HfZrPt2S6Se2 (Cm)

This crystal was derived from ZrPtS3Se (P3m1; itself made from ZrS2 by substitution) by replacing 50% of the Zr by Hf in an ordered pattern.

We optimised the atoms and lattice with plane-wave r2SCAN+D3(BJ) in our DFT code, keeping the symmetry. For comparison we relaxed it with the hybrid HSE06+D3(BJ) (our DFT code) and rVV10 (our DFT code).

Computing times, on virtual CPUs of a shared AMD EPYC server
Method | k-points | One run
r2SCAN+D3(BJ) (our DFT code) | 7×7×7 | 2.6 min on 2 CPUs
rVV10 (our DFT code) | 7×7×7 | 2.6 min on 2 CPUs
revTPSS (VASP) | 7×7×7 | not given
HSE06+D3(BJ) (our DFT code) | 4×4×4 | 2.3 min on 2 CPUs
One run is the wall time to compute the 12-atom cell from scratch, at fixed geometry with those k-points, plus any analysis of its bands, orbitals and charges, which differs between methods. Semilocal runs correct the energies, forces and stresses of HSE06+D3(BJ) (our DFT code) for a coarse k-mesh, and a single run's time leaves them out.

Spin-orbit coupling is left out of the properties listed below, though the crystal holds Pt. The formation energy's elemental references include the S8 molecule. HSE06+D3(BJ) (our DFT code): In tests on layered crystals, this functional made a layer's own lattice about 1% too small, and put the layers about 3% too close. The HSE06+D3(BJ) k-mesh is coarse, which can put its gap about 0.05 eV off.

The crystal is monoclinic (Cm). Its primitive cell in POSCAR format:
HfZrPt2S6Se2
1.0
-3.632 0 0
0 6.2902 0
1.816 -3.1451 -11.258
S Se Hf Zr Pt
6 2 1 1 2
Direct
0.3158 0.9796 0.6316
0.8161 0.4857 0.6323
0.9429 0.2764 0.8858
0.4429 0.7762 0.8858
0.6873 0.018 0.3745
0.1875 0.5233 0.3749
0.0554 0.7222 0.1107
0.5554 0.222 0.1107
0.7519 0.7519 0.5038
0.2522 0.252 0.5043
0.9963 0.9964 0.9927
0.4964 0.4964 0.9928

Method | Band gap (eV) | Formation energy (eV/atom) | Volume per atom (Å³) | Bulk modulus (GPa)
r2SCAN+D3(BJ) | 0.61 | −1.174 | 21.43 | n/a
HSE06+D3(BJ) | 0.61 | −1.172 | 20.10 | 53
rVV10 | 0.31 | −1.043 | 22.03 | 43

In r2SCAN+D3(BJ) the gap is indirect; the valence edge is mainly S p and Se p; the conduction edge is mainly Zr d and Hf d. BEEF-vdW in the program VASP disagrees on the volume per atom, giving 23.90 Å³. The hybrid DD-r2SCANH in our DFT code has no result, as it needs a permittivity, and no sound one was reached. The tight-binding model GFN1-xTB has no result, as it relaxes the crystal to another structure.

At 0 K, r2SCAN+D3(BJ) finds no imaginary vibration at the zone centre.